Crystal record: RuNbN (Cm)

This crystal was built from TaNbN (Cm; itself made from Ta2N by substitution) by replacing Ta by Ru.

The geometry is from r2SCAN (VASP, 520 eV cutoff) under symmetry constraints. Values from PBE (VASP) and the machine-learned potential PET-OMAD-S follow a separate relaxation.

Computing times, on virtual CPUs of a shared server
Method | k-points | One run
r2SCAN (VASP) | 7×7×6 | 3.3 min on 4 CPUs
PBE (VASP) | 7×7×6 | 6.4 min on 1 CPU
MS2 (VASP) | 7×7×6 | 7.7 min on 2 CPUs
PET-OMAD-S | n/a | under 1 s on 1 CPU
One run is the wall time to compute the 9-atom cell from scratch, at fixed geometry with those k-points, plus any analysis of its bands, orbitals and charges, which differs between methods.

The density of states is a broadened average over interpolated bands, and can be 20% or more from the value at the Fermi level itself.

{"space_group": "Cm (No. 8)", "abc_angstrom": [5.167, 8.936, 4.855], "angles": [90, 90.49, 90], "sites": [["N", "4b", 0.4996, 0.1668, 0.4965], ["N", "2a", 0.9961, 0, 0.9944], ["Nb", "2a", 0.349, 0, 0.7394], ["Nb", "4b", 0.1565, 0.1693, 0.2529], ["Ru", "4b", 0.3367, 0.3333, 0.7717], ["Ru", "2a", 0.6694, 0, 0.2242]]}

At 0 K, PET-OMAD-S finds no imaginary vibration in a supercell of 72 atoms.

Formation energy (eV/atom): r2SCAN gives −0.414, PBE gives −0.328, PET-OMAD-S gives −0.412
Volume per atom (Å³): r2SCAN gives 12.45, PBE gives 12.55, PET-OMAD-S gives 12.15
Bulk modulus (GPa): PET-OMAD-S gives 266
Density of states at E_F (states/eV per atom): r2SCAN gives 0.60, PBE gives 0.71

It has no band gap in r2SCAN, and the states at the Fermi level are mainly Ru d and Nb d. Local-orbital LDA in the program SIESTA disagrees on the formation energy, giving −0.691 eV/atom. r2SCAN in the program GPAW has no result, as it relaxes the crystal to another structure.